Ni4GeSi3 (R3)

This crystal was built from Co4GeSi3 (R3; itself made from CoSi by substitution) by replacing Co by Ni.

Method
Structure relaxed by PBEsol in the program VASP. Relaxed separately: the machine-learned potential MACE-MPA-0.

Computing times, on virtual CPUs of a shared server
Method | k-points | One run
PBEsol (VASP) | 8×8×8 | 3.8 min on 1 CPU
MACE-MPA-0 | n/a | under 1 s on 1 CPU
One run is the wall time to compute the 8-atom cell from scratch, at fixed geometry with those k-points, plus any analysis of its bands, orbitals and charges, which differs between methods.

The density of states is a broadened average over interpolated bands, and can be 20% or more from the value at the Fermi level itself. The properties listed below are for a state with no moment on Ni.

Structure
The crystal is trigonal (R3). Its primitive cell in fractional coordinates:
a, b, c = 4.52, 4.52, 4.52 Å; α, β, γ = 89.48°, 89.48°, 89.48°
Si 0.8452 0.1528 0.6582
Si 0.6582 0.8452 0.1528
Si 0.1528 0.6582 0.8452
Ni 0.1386 0.8529 0.3514
Ni 0.3514 0.1386 0.8529
Ni 0.6534 0.6534 0.6534
Ni 0.8529 0.3514 0.1386
Ge 0.3475 0.3475 0.3475

Stability
At 0 K, MACE-MPA-0 finds no imaginary vibration in a supercell of 64 atoms.

Properties
Property | PBEsol | MACE-MPA-0
Formation energy (eV/atom) | −0.423 | −0.379
Volume per atom (Å³) | 11.54 | 11.65
Bulk modulus (GPa) | n/a | 174
Density of states at E_F (states/eV per atom) | 0.34 | n/a

It has no band gap in PBEsol, and the states at the Fermi level are mainly Ni d. The tight-binding model GFN1-xTB has no result, as it relaxes the crystal to another structure.